ScMnB2 (P63/mmc)

The starting structure is that of ScCrC2 (Pmmn), with Cr replaced by Mn, and C replaced by B.

VASP relaxed the atoms and the lattice in PBE, with PBE PAW potentials (B, Sc_sv, Mn_pv), a 520 eV cutoff, Gaussian smearing of 0.1 eV and 8×3×5 k-points along the computed cell's own vectors. The spins are collinear and spin–orbit coupling is left out, so no moment has an orbital part. An atom's moment is the part within a sphere round it, so the atoms' moments needn't add up to the cell's. In a test, such moments on V to Ni lay typically 0.2 to 0.4 μB from measured ordered moments. In a test, a search of spin orders like the one below ended with antiparallel spins for three in four known antiferromagnets, and with parallel ones for seven in eight ferromagnets.

Computing times, on virtual CPUs of a shared server
Method | k-points | Work | Runs | Total CPU time
PBE (VASP) | 8×3×5 | 1 cell of 16 atoms, relaxed | 6 | 88 min
A total includes any relaxation, mostly from another method's geometry, and further runs for band edges, spin states, other properties or references, whose cells and meshes can differ.

The PBE formation energy is against the pure elements, each relaxed by the same method, and has no fitted corrections. In a test on known compounds, such values lay typically 0.05 eV per atom from measured enthalpies, and over 0.18 in one case of ten. It doesn't show whether the crystal is stable against other compounds.

Net spin moment of the 16-atom cell: PBE gives 0.00 μB
Formation energy: PBE gives −0.428 eV/atom
Volume: PBE gives 11.27 Å³ per atom

In PBE the state given has antiparallel spins that cancel, and no gap or one of under 0.1 eV. Its spins started with sizes of 4 μB on Mn. The crystal was first relaxed from a start with parallel spins, and two other patterns of signs were then tried at that geometry. The lower lay 3 meV per atom of Mn below the first state, so it was relaxed in its turn and is the one given. The first had parallel spins, with a net moment of 1.47 μB for this cell. So small a difference leaves the true order open. The relaxation kept the symmetry of the atoms and their starting spins. Any distortions of under 0.02 Å were then averaged out. The crystal started in the space group Pmmn and ended in P63/mmc. That change may belong to this one state at 0 K, and need not be seen in a sample.

The crystal is hexagonal (P63/mmc). Its 16-atom cell in JSON:
{"lattice_angstrom": [[3.2739, 0.0, 0.0], [0.0, 9.7137, 0.0], [0.0, 0.0, 5.6706]], "species": ["B", "B", "B", "B", "B", "B", "B", "B", "Sc", "Sc", "Sc", "Sc", "Mn", "Mn", "Mn", "Mn"], "fractional": [[0.0, 0.4133, 0.4167], [0.0, 0.5867, 0.4167], [0.5, 0.0867, 0.5833], [0.5, 0.9133, 0.5833], [0.0, 0.9133, 0.0833], [0.0, 0.0867, 0.0833], [0.5, 0.5867, 0.9167], [0.5, 0.4133, 0.9167], [0.0, 0.75, 0.75], [0.0, 0.25, 0.75], [0.5, 0.75, 0.25], [0.5, 0.25, 0.25], [0.0, 0.5, 0.0833], [0.5, 0.0, 0.9167], [0.0, 0.0, 0.4167], [0.5, 0.5, 0.5833]]}

Spin moments in μB, in the same order of atoms:
PBE: −0.03 −0.03 0.03 0.03 0.03 0.03 −0.03 −0.03 0.00 0.00 0.00 0.00 0.54 −0.54 −0.54 0.54